Relaxed structures: SnSi3

One point defect at a time was put into SnSi3: Sn vacancy; Si-on-Sn antisite. The perfect cell has 32 atoms. Its lattice was held, and the atoms relaxed.

A neutral Sn vacancy in SnSi3 (P-4m2), 32-atom cell, relaxed in PBE (VASP):
{"group": "I-42m", "cell": {"a": 11.486, "c": 11.579}, "sites": [["Si", "8i", 0.0867, 0.0867, 0.1485], ["Si", "8i", 0.1378, 0.1378, 0.6259], ["Si", "16j", 0.0029, 0.2463, 0.7424], ["Si", "16j", 0.1233, 0.3696, 0.8613], ["Sn", "2b", 0, 0, 0.5], ["Sn", "4c", 0, 0.5, 0], ["Sn", "8i", 0.223, 0.223, 0.0019]]}

A neutral Si-on-Sn antisite in SnSi3 (P-4m2), 32-atom cell, relaxed in PBE (VASP):
{"group": "I-42m", "cell": {"a": 11.486, "c": 11.579}, "sites": [["Si", "2a", 0, 0, 0], ["Si", "8i", 0.1166, 0.1166, 0.1275], ["Si", "8i", 0.1261, 0.1261, 0.6381], ["Si", "16j", 0.001, 0.2475, 0.7534], ["Si", "16j", 0.1245, 0.3729, 0.3609], ["Sn", "2b", 0, 0, 0.5], ["Sn", "4c", 0, 0.5, 0], ["Sn", "8i", 0.2482, 0.2482, 0.9999]]}
